Crystal record: ZnWF6 (P312)

This crystal was built from ZnNbF6 (P312) by replacing Nb by W.

How was it computed?
The geometry is from r2SCAN (our DFT code, 500 eV cutoff) under symmetry constraints. Single-point runs followed with RPA@r2SCAN (VASP). Values from PBEsol (our DFT code) and the machine-learned potential MACE-MPA-0 follow a separate relaxation.

Computing times, on virtual CPUs of a shared AMD EPYC server
Method | k-points | One run
r2SCAN (our DFT code) | 9×9×8 | 58 s on 1 CPU
PBEsol (our DFT code) | 9×9×8 | 38 s on 1 CPU
MS-PBEl (VASP) | 9×9×8 | not given
r2SCAN+rVV10 (our DFT code) | 9×9×8 | 30 s on 1 CPU
RPA@r2SCAN (VASP) | n/a | not given
MACE-MPA-0 | n/a | under 1 s on 1 CPU
One run is the wall time to compute the 8-atom cell from scratch, at fixed geometry with those k-points, plus any analysis of its bands, orbitals and charges, which differs between methods. The RPA's time for a cell covers about twenty starts of its program, on the primitive cell and several k-meshes, which count as one run.

The RPA's numerical error is about 5 meV per atom in a crystal with a clear gap and 15 in one without, or at times three times that, so it doesn't resolve smaller differences. The density of states is a broadened average over interpolated bands, and can be 20% or more from the value at the Fermi level itself. A review of the runs doubts the band gap, density of states and formation energy from r2SCAN (our DFT code), PBEsol (our DFT code), LDA (SIESTA), MS-PBEl (VASP), r2SCAN+rVV10 (our DFT code) and RPA@r2SCAN (VASP), as a missing or small moment may come from starting with too little spin, or none.

Where are the atoms?
The crystal is trigonal, P312 (No. 149), with a = 4.890 Å, c = 4.795 Å. Its sites are F 6l (0.0167, 0.3417, 0.252); Zn 1a (0, 0, 0); W 1d (1/3, 2/3, 1/2).

What does the calculation predict?
Property | Method and value
Formation energy (eV/atom) | r2SCAN gives −2.431, PBEsol gives −2.201, RPA@r2SCAN gives −2.392
Volume per atom (Å³) | r2SCAN gives 12.41, PBEsol gives 12.53, MACE-MPA-0 gives 13.63
Bulk modulus (GPa) | PBEsol gives 57, MACE-MPA-0 gives 45
Density of states at E_F (states/eV per atom) | r2SCAN gives 1.69, PBEsol gives 1.67
Shear modulus (GPa) | PBEsol gives 24, MACE-MPA-0 gives 20
Debye temperature from elasticity (K) | PBEsol gives 284, MACE-MPA-0 gives 263

It has no band gap in r2SCAN, and the states at the Fermi level are mainly W d. Local-orbital LDA in the program SIESTA disagrees on the bulk modulus, giving 76 GPa. The hybrid HSE06 in our DFT code has no result, as its electronic state failed the program's own checks. The hybrid HSE06 in the program VASP has no result, as it failed a test of convergence.

What is known of its stability?
At 0 K, r2SCAN finds no imaginary vibration at the zone centre.